Trigonal Ta5VB4 from first principles

The starting structure is that of Ta3C2 (P-3m1), with the Ta on one of its sites replaced by V, and C replaced by B.

VASP relaxed the atoms and the lattice in PBE, with PBE PAW potentials (B, V_pv, Ta_pv), a 520 eV cutoff, Gaussian smearing of 0.1 eV and 10×10×1 k-points along the computed cell's own vectors. The spins are collinear and spin–orbit coupling is left out, so no moment has an orbital part. An atom's moment is the part within a sphere round it, so the atoms' moments needn't add up to the cell's.

Computing times, on virtual CPUs of a shared Intel Xeon server
Method | k-points | Work | Runs | Total CPU time
PBE (VASP) | 10×10×1 | 1 cell of 20 atoms, relaxed | 4 | 79 min
A total includes any relaxation, mostly from another method's geometry, and further runs for band edges, spin states, other properties or references, whose cells and meshes can differ.

A machine-learned potential finds that the relaxed structure, once disturbed, distorts and gains about 7 meV per atom or more. The PBE formation energy is against the pure elements, each relaxed by the same method, and has no fitted corrections. In a test on known compounds, such values lay typically 0.05 eV per atom from measured enthalpies, and over 0.18 in one case of ten. It doesn't show whether the crystal is stable against other compounds.

Net spin moment of the 20-atom cell: PBE gives 0.00 μB
Formation energy: PBE gives −0.429 eV/atom
Volume: PBE gives 13.30 Å³ per atom

In PBE the state given has no atom with a moment of 0.1 μB or more, and no gap or one of under 0.1 eV. Its spins started with sizes of 2.5 μB on V. The crystal was first relaxed from a start with parallel spins, and one other pattern of signs was then tried at that geometry. That ended with much the same moments as the first. An order that wasn't tried may lie lower. The relaxation kept the symmetry of the atoms and their starting spins. Any distortions of under 0.02 Å were then averaged out.

The crystal is trigonal, P-3m1 (No. 164), with a = 3.198 Å, c = 30.030 Å. These and the sites are of the conventional cell, and the computed one has 20 atoms.

Element | Site | Position | Spin moment in PBE (μB)
B | 2d | 1/3, 2/3, 0.0846 | 0.00
B | 2d | 1/3, 2/3, 0.2375 | 0.00
B | 2c | 0, 0, 0.4181 | 0.00
B | 2d | 2/3, 1/3, 0.3278 | 0.00
V | 2c | 0, 0, 0.1205 | 0.00
Ta | 2d | 2/3, 1/3, 0.1952 | 0.00
Ta | 2d | 2/3, 1/3, 0.4606 | 0.00
Ta | 2c | 0, 0, 0.2838 | 0.00
Ta | 2d | 2/3, 1/3, 0.0405 | 0.00
Ta | 2d | 1/3, 2/3, 0.3720 | 0.00